Relaxed structures: HfV3

Films of HfV3 were cut with (010) or (100) faces. Each has the bulk's composition, and bare surfaces. The in-plane lattice was held at the bulk's, and all atoms relaxed.

HfV3 (Cmmm), relaxed in PBEsol (Quantum ESPRESSO):
{"group": "Cmmm", "cell": {"a": 3.071, "b": 4.623, "c": 8.445}, "sites": [["Hf", "2b", 0, 0.5, 0], ["V", "2c", 0, 0.5, 0.5], ["V", "4k", 0, 0, 0.2811]]}

HfV3 (Cmmm), relaxed in PBE (CP2K):
{"group": "Cmmm", "cell": {"a": 3.138, "b": 4.698, "c": 8.525}, "sites": [["Hf", "2b", 0, 0.5, 0], ["V", "2c", 0, 0.5, 0.5], ["V", "4k", 0, 0, 0.2806]]}

The (010) surface of HfV3 (Cmmm), 9.2 Å film, relaxed in PBEsol (Quantum ESPRESSO):
16
Lattice="8.4456 0 0 0 3.0715 0 0 0 19.9158" pbc="T T F"
Hf 0 0 6.153
V 4.223 0 6.738
V 2.323 1.536 6.868
V 6.123 1.536 6.868
Hf 0 1.536 8.675
V 2.301 0 8.875
V 6.144 0 8.875
V 4.223 1.536 8.858
V 2.301 1.536 11.041
V 6.144 1.536 11.041
V 4.223 0 11.058
Hf 0 0 11.241
V 2.323 0 13.048
V 6.123 0 13.048
V 4.223 1.536 13.178
Hf 0 1.536 13.763

The (010) surface of HfV3 (Cmmm), 9.2 Å film, relaxed in PBE (CP2K):
16
Lattice="8.5254 0 0 0 3.138 0 0 0 19.9158" pbc="T T F"
Hf 0 0 6.086
V 4.263 0 6.68
V 2.332 1.569 6.832
V 6.193 1.569 6.832
Hf 0 1.569 8.658
V 4.263 1.569 8.836
V 2.323 0 8.857
V 6.203 0 8.857
V 4.263 0 11.079
V 2.323 1.569 11.059
V 6.203 1.569 11.059
Hf 0 0 11.258
V 2.332 0 13.084
V 6.193 0 13.084
V 4.263 1.569 13.236
Hf 0 1.569 13.829

The (100) surface of HfV3 (Cmmm), 9.2 Å film, relaxed in PBEsol (Quantum ESPRESSO):
24
Lattice="8.4456 0 0 0 4.6241 0 0 0 20.6822" pbc="T T F"
Hf 0 0 6.289
V 4.223 0 6.78
V 2.379 2.312 6.788
V 6.066 2.312 6.788
V 2.286 0 8.017
V 6.16 0 8.017
Hf 0 2.312 7.961
V 4.223 2.312 8.129
Hf 0 0 9.523
V 4.223 0 9.577
V 2.318 2.312 9.552
V 6.128 2.312 9.552
V 2.318 0 11.13
V 6.128 0 11.13
V 4.223 2.312 11.105
Hf 0 2.312 11.159
V 4.223 0 12.554
Hf 0 0 12.721
V 2.286 2.312 12.666
V 6.16 2.312 12.666
V 2.379 0 13.894
V 6.066 0 13.894
V 4.223 2.312 13.902
Hf 0 2.312 14.393

The (100) surface of HfV3 (Cmmm), 9.2 Å film, relaxed in PBE (CP2K):
24
Lattice="8.5254 0 0 0 4.6977 0 0 0 20.6822" pbc="T T F"
Hf 0 0 6.218
V 4.263 0 6.722
V 2.406 2.349 6.711
V 6.12 2.349 6.711
Hf 0 2.349 7.906
V 2.302 0 7.967
V 6.223 0 7.967
V 4.263 2.349 8.095
Hf 0 0 9.51
V 2.331 2.349 9.539
V 6.194 2.349 9.539
V 4.263 0 9.563
V 2.331 0 11.143
V 6.194 0 11.143
V 4.263 2.349 11.119
Hf 0 2.349 11.172
V 4.263 0 12.588
V 2.302 2.349 12.715
V 6.223 2.349 12.715
Hf 0 0 12.776
V 2.406 0 13.971
V 6.12 0 13.971
V 4.263 2.349 13.96
Hf 0 2.349 14.464
